Computed properties of NbRh5 (Cmmm)

The starting structure is a calculated one from the Alexandria database (agm002225770).

How was it computed?
Structure relaxed by r2SCAN in our DFT code. Relaxed separately: the hybrid HSE06 (our DFT code), PBEsol (our DFT code) and the machine-learned potential PET-OMAD-S.

Computing times, on virtual CPUs of a shared AMD EPYC server
Method | k-points | One run
r2SCAN (our DFT code) | 10×10×10 | 70 s on 1 CPU
PBEsol (our DFT code) | 10×10×10 | 48 s on 1 CPU
MS1 (VASP) | 10×10×10 | not given
r2SCAN+SOC (our DFT code) | 10×10×10 | 85 s on 2 CPUs
HSE06 (our DFT code) | 8×8×8 | 42 s on 6 CPUs
HISS (our DFT code) | 8×8×8 | 46 s on 6 CPUs
PET-OMAD-S | n/a | under 1 s on 1 CPU
One run is the wall time to compute the 6-atom cell from scratch, at fixed geometry with those k-points, plus any analysis of its bands, orbitals and charges, which differs between methods.

HSE06 tends to make a metal's bands too wide and its moments too large, so a GGA is often nearer to measurement. The density of states is a broadened average over interpolated bands, and can be 20% or more from the value at the Fermi level itself.

Where are the atoms?
The crystal is orthorhombic (Cmmm). Its primitive cell in fractional coordinates:
a, b, c = 6.065, 6.065, 3.864 Å; α, β, γ = 90°, 90°, 142.99°
Nb 0 0 0
Rh 0.5 0.5 0.5
Rh 0.6627 0.3373 0
Rh 0.3373 0.6627 0
Rh 0.8318 0.1682 0.5
Rh 0.1682 0.8318 0.5

What does the calculation predict?
Property | Method and value
Formation energy (eV/atom) | r2SCAN gives −0.376, HSE06 gives −0.480, PBEsol gives −0.349, PET-OMAD-S gives −0.339
Volume per atom (Å³) | r2SCAN gives 14.26, HSE06 gives 14.03, PBEsol gives 14.02, PET-OMAD-S gives 14.00
Bulk modulus (GPa) | HSE06 gives 280, PBEsol gives 281, PET-OMAD-S gives 268
Density of states at E_F (states/eV per atom) | r2SCAN gives 0.76, HSE06 gives 0.50, PBEsol gives 0.81
Shear modulus (GPa) | HSE06 gives 159, PBEsol gives 157, PET-OMAD-S gives 151
Debye temperature from elasticity (K) | HSE06 gives 500, PBEsol gives 497, PET-OMAD-S gives 486

It has no band gap in r2SCAN, and the states at the Fermi level are mainly Rh d. It has none in HSE06 or HISS either.

What is known of its stability?
At 0 K, r2SCAN finds no imaginary vibration at the zone centre.